Computed properties of CsRbI8 (Pc)

The starting structure is that of CsI4 (P2_1/c), with half of the Cs replaced by Rb in one ordered arrangement.

Method
We optimised the atoms and lattice with plane-wave PBE in VASP, keeping the symmetry. We then ran the hybrid HSE06@PBE (GPAW) on the result.

Computing times, on virtual CPUs of a shared server
Method | k-points | One run
PBE (VASP) | 2×2×2 | not given
HSE06@PBE (GPAW) | 1×1×1 | 22 s on 6 CPUs
One run is the wall time to compute the 20-atom cell from scratch, at fixed geometry with those k-points, plus any analysis of its bands, orbitals and charges, which differs between methods.

The HSE06@PBE k-mesh misses a band edge, which was reached by a step of 0.14 eV along the PBE bands. Spin-orbit coupling is left out of the properties listed below, though the crystal holds I. The formation energy's elemental references include the I2 molecule.

Structure
The crystal is monoclinic (Pc). Its primitive cell in extended XYZ format, in Å:
20
Lattice="10.7271 0 -0.0027 0 9.1338 0 -4.4569 0 10.6126" pbc="T T T"
Rb 1.932 7.87 2.202
Rb -0.297 1.264 7.508
I 5.074 7.025 4.588
I 2.572 3.543 5.401
I -1.32 4.935 6.462
I 3.421 2.639 0.542
I -3.01 8.025 9.046
I 9.366 5.871 1.792
I 1.192 6.495 5.849
I 0.908 4.199 1.156
I 7.137 3.263 7.098
I 1.409 8.194 10.383
I 2.845 2.109 9.895
I 3.638 0.94 5.077
I 4.8 5.591 0.095
I 5.354 0.533 9.455
I 7.582 8.601 4.148
I -0.781 1.109 3.74
Cs 6.554 3.313 3.178
Cs 4.326 5.821 8.484

Stability
At 0 K, the machine-learned potential PET-MAD-S 1.6 finds no imaginary vibration in a supercell of 40 atoms.

Properties
Property | Method and value
Band gap (eV) | PBE gives 1.76, HSE06@PBE gives 2.61
Formation energy (eV/atom) | PBE gives −0.817
Volume per atom (Å³) | PBE gives 51.99

In PBE the gap is nearly direct; the valence edge is mainly I p; the conduction edge is mainly I p. The machine-learned potential PET-MAD-S 1.6 disagrees on the volume per atom, giving 47.17 Å³.